Relaxed structures: NbWSe3Te

In NbWSe3Te, one Se atom in 12 (site 2 of 3) was replaced by P, Sb or I. All runs used one cell of 24 atoms, in which the atoms and the lattice relaxed.

P substituting for Se (site 2 of 3) in NbWSe3Te (P3m1), 1 in 12, relaxed in PBE+D3(BJ):
{"group": "P3m1", "cell": {"a": 6.763, "c": 13.009}, "sites": [["Nb", "1b", "1/3", "2/3", 0.2654], ["Nb", "3d", 0.3263, 0.1631, 0.2666], ["P", "1a", 0, 0, 0.3808], ["Se", "1b", "1/3", "2/3", 0.6171], ["Se", "1b", "1/3", "2/3", 0.8703], ["Se", "3d", 0.0014, 0.5007, 0.3935], ["Se", "3d", 0.3323, 0.1662, 0.6169], ["Se", "3d", 0.3337, 0.1669, 0.8703], ["Te", "1a", 0, 0, 0.1113], ["Te", "3d", 0.5004, 0.0008, 0.1131], ["W", "1a", 0, 0, 0.7439], ["W", "3d", 0.5, 0.0001, 0.7434]]}

Sb substituting for Se (site 2 of 3) in NbWSe3Te (P3m1), 1 in 12, relaxed in PBE+D3(BJ):
{"group": "P3m1", "cell": {"a": 6.706, "c": 13.323}, "sites": [["Nb", "1b", "1/3", "2/3", 0.2623], ["Nb", "3d", 0.3292, 0.1646, 0.2562], ["Sb", "1a", 0, 0, 0.4149], ["Se", "1b", "1/3", "2/3", 0.6213], ["Se", "1b", "1/3", "2/3", 0.871], ["Se", "3d", 0.0005, 0.5003, 0.3877], ["Se", "3d", 0.3334, 0.1667, 0.8709], ["Se", "3d", 0.3336, 0.1668, 0.6222], ["Te", "1a", 0, 0, 0.1071], ["Te", "3d", 0.5002, 0.0004, 0.1089], ["W", "1a", 0, 0, 0.7464], ["W", "3d", 0.0007, 0.5004, 0.7464]]}

I substituting for Se (site 2 of 3) in NbWSe3Te (P3m1), 1 in 12, relaxed in PBE+D3(BJ):
{"group": "P3m1", "cell": {"a": 6.81, "c": 13.157}, "sites": [["I", "1a", 0, 0, 0.3999], ["Nb", "1b", "1/3", "2/3", 0.2575], ["Nb", "3d", 0.3573, 0.1786, 0.2586], ["Se", "1b", "1/3", "2/3", 0.6223], ["Se", "1b", "1/3", "2/3", 0.8718], ["Se", "3d", 0.0042, 0.5021, 0.3869], ["Se", "3d", 0.3325, 0.1662, 0.8718], ["Se", "3d", 0.3353, 0.1676, 0.6228], ["Te", "1a", 0, 0, 0.1193], ["Te", "3d", 0.5001, 0.0002, 0.1069], ["W", "1a", 0, 0, 0.7465], ["W", "3d", 0.0003, 0.5002, 0.7473]]}
